Computed properties of TaNi4Al5 (P4/mmm)

The starting structure is a calculated one from the Alexandria database (agm006116635).

How was it computed?
r2SCAN: meta-GGA DFT (our DFT code), gave the structure
PBEsol: plane-wave DFT (our DFT code), relaxed for itself

Computing times, on virtual CPUs of a shared AMD EPYC server
Method | k-points | One run
r2SCAN (our DFT code) | 12×12×2 | 44 s on 1 CPU
PBEsol (our DFT code) | 12×12×2 | 30 s on 1 CPU
r2SCAN+rVV10 (VASP) | 12×12×2 | not given
mBEEF (VASP) | 12×12×2 | not given
HSE06 (our DFT code) | 11×11×2 | 40 s on 4 CPUs
HISS+SOC (our DFT code) | 11×11×2 | 96 s on 16 CPUs
One run is the wall time to compute the 10-atom cell from scratch, at fixed geometry with those k-points, plus any analysis of its bands, orbitals and charges, which differs between methods.

The properties listed below are for a state with no moment on Ni. The resistivity is only the part that phonons cause in a perfect, ordered crystal, by the Boltzmann equation with harmonic phonons and no thermal expansion. In tests, half of 74 compounds measured 1.1 to 2 times r2SCAN's value, or 1.2 to 2.1 times PBEsol's, in part from their defects. A quarter measured more, carbides often several times as much, and a few about a third less than was computed. Spin-orbit coupling is left out, and can matter with Ta: in tests with Ta, W, Re, Ir and Pt, leaving it out put the resistivity 4 to 36% low. The mean over directions is the inverse of the mean conductivity, and is near a polycrystal's value.

Where are the atoms?
Tetragonal, P4/mmm (No. 123), with a = 2.853 Å, c = 15.567 Å
Al 1d (1/2, 1/2, 1/2), 2h (1/2, 1/2, 0.1305), 2h (1/2, 1/2, 0.3146)
Ni 2g (0, 0, 0.2219), 2g (0, 0, 0.4078)
Ta 1a (0, 0, 0)

What does the calculation predict?
Property | r2SCAN | PBEsol
Formation energy (eV/atom) | −0.605 | −0.590
Volume per atom (Å³) | 12.67 | 12.62
Resistivity from phonons at 300 K (mean over directions), in μΩ cm | 12.6 | 13.8
Bulk modulus (GPa) | n/a | 172

It has no band gap in r2SCAN. It has none in HSE06 or HISS+SOC either. The force field EAM has no result, as it relaxes the crystal to another structure.

What is known of its stability?
At 0 K, r2SCAN finds no imaginary vibration in a supercell of 500 atoms.